Relaxed structures: VNbO4

In VNbO4, one V atom in 4 was replaced by Ni or Pb. All runs used one cell of 24 atoms, in which the atoms and the lattice relaxed.

VNbO4 (C2/c), spin-polarized, relaxed in r2SCAN:
{"group": "C2/c", "cell": {"a": 6.543, "b": 10.241, "c": 4.856, "beta": 131.95}, "sites": [["Nb", "4e", 0, 0.1318, 0.75], ["O", "8f", 0.1873, 0.2906, 0.1645], ["O", "8f", 0.2356, 0.0352, 0.2422], ["V", "4e", 0, 0.4043, 0.25]]}

Ni substituting for V in VNbO4 (C2/c), 1 in 4, spin-polarized, relaxed in r2SCAN:
24
Lattice="-6.48 -0.0013 -0.0198 0.0186 -5.1031 3.6255 0.0205 5.1095 3.6341" pbc="T T T"
O -5.783 -0.408 0.87
O -2.327 -0.401 0.904
Ni -4.047 0.914 0.896
O -4.196 -2.076 2.362
O -1.01 2.977 2.438
Nb -2.398 -1.346 2.737
V -5.627 -0.941 2.684
O -0.906 0.354 2.702
Nb -5.674 3.771 2.69
O -3.899 0.386 2.801
O -0.592 -2.133 3.002
O -3.874 3.032 3.043
O -2.519 -2.974 4.12
O -5.779 2.126 4.153
Nb -0.784 -3.741 4.518
O -5.633 -0.392 4.499
V -0.79 0.989 4.524
Nb -4.029 1.325 4.528
O -2.424 -0.392 4.558
O -5.546 -2.979 4.919
O -2.273 2.129 4.884
O -4.154 0.392 6.251
V -2.418 -0.952 6.368
O -0.676 0.363 6.356

Ni substituting for V in VNbO4 (C2/c), 1 in 4, spin-polarized, relaxed in PBEsol:
24
Lattice="-6.2875 0.0004 -0.0714 0.0479 -4.9993 3.7211 0.0473 4.9995 3.7213" pbc="T T T"
O -5.65 -0.408 0.862
O -2.19 -0.408 0.904
Ni -3.921 0.834 0.882
O -4.135 -2.067 2.281
O -1.005 2.956 2.356
V -5.468 -0.823 2.689
Nb -5.444 3.666 2.708
Nb -2.349 -1.333 2.778
O -3.76 0.349 2.799
O -0.895 0.387 2.776
O -0.501 -2.043 3.202
O -3.659 2.932 3.206
O -2.471 -2.915 4.137
O -5.665 2.051 4.121
Nb -0.729 -3.634 4.64
O -5.346 -0.38 4.574
O -2.4 -0.38 4.633
V -0.73 0.842 4.64
Nb -3.873 1.297 4.603
O -5.274 -2.915 5.07
O -2.082 2.05 5.087
O -3.986 0.349 6.409
V -2.278 -0.822 6.519
O -0.563 0.387 6.504

Pb substituting for V in VNbO4 (C2/c), 1 in 4, spin-polarized, relaxed in r2SCAN:
24
Lattice="-7.0575 0 0.2281 -0.1348 -5.4413 3.5427 -0.1348 5.4413 3.5427" pbc="T T T"
Nb -0.916 0.931 0.914
O -2.586 -0.443 0.975
O -6.303 -0.443 1.081
O -6.711 2.171 1.678
O -0.601 -2.182 2.386
O -4.503 -2.102 2.588
Nb -2.343 -1.523 2.752
O -1.176 0.339 2.837
Nb -6.681 3.918 2.847
V -5.998 -1.032 2.881
O -4.521 3.34 3.011
O -1.365 3.259 2.986
O -4.654 0.46 3.177
O -2.313 -3.271 3.921
O -6.384 2.305 4.295
O -2.756 -0.898 4.488
V -1.051 1.642 4.457
Pb -4.579 -3.905 4.571
Nb -4.579 1.704 4.571
O -6.403 -0.898 4.653
O -2.775 2.305 4.847
O -4.505 0.46 5.965
O -0.925 0.339 6.076
V -3.161 -1.032 6.261

Pb substituting for V in VNbO4 (C2/c), 1 in 4, spin-polarized, relaxed in PBEsol:
24
Lattice="-6.8286 0 0.1841 -0.1062 -5.4356 3.609 -0.1062 5.4356 3.609" pbc="T T T"
Nb -0.88 0.953 0.925
O -2.512 -0.463 0.963
O -6.077 -0.463 1.071
O -6.464 2.224 1.657
O -4.362 -2.113 2.6
O -0.461 -2.068 2.586
Nb -2.209 -1.542 2.76
O -1.119 0.354 2.786
V -5.755 -0.993 2.93
O -1.405 3.367 2.873
Nb -6.486 3.893 2.883
O -4.334 3.323 3.043
O -4.524 0.489 3.232
O -2.231 -3.212 3.986
O -6.296 2.217 4.348
O -2.509 -0.713 4.5
V -0.986 1.071 4.534
Pb -4.401 -3.986 4.626
Nb -4.401 1.742 4.626
O -6.292 -0.713 4.752
O -2.505 2.217 4.905
O -4.277 0.489 6.021
V -3.046 -0.993 6.323
O -0.854 0.354 6.283
